Relaxed structures: Tc

Films of Tc with (001) faces were cut to different thicknesses. Each has the bulk's composition, and bare surfaces. The in-plane lattice was held at the bulk's, and all atoms relaxed.

The (001) surface of Tc (Fm-3m), 7.7 Å film, relaxed in PBE (Quantum ESPRESSO):
4
Lattice="2.7361 0 0 0 2.7361 0 0 0 18.8017" pbc="T T F"
Tc 1.368 1.368 6.607
Tc 0 0 8.398
Tc 1.368 1.368 10.404
Tc 0 0 12.194

The (001) surface of Tc (Fm-3m), 11.6 Å film, relaxed in PBE (Quantum ESPRESSO):
6
Lattice="2.7361 0 0 0 2.7361 0 0 0 22.6696" pbc="T T F"
Tc 1.368 1.368 6.621
Tc 0 0 8.402
Tc 1.368 1.368 10.379
Tc 0 0 12.29
Tc 1.368 1.368 14.267
Tc 0 0 16.048
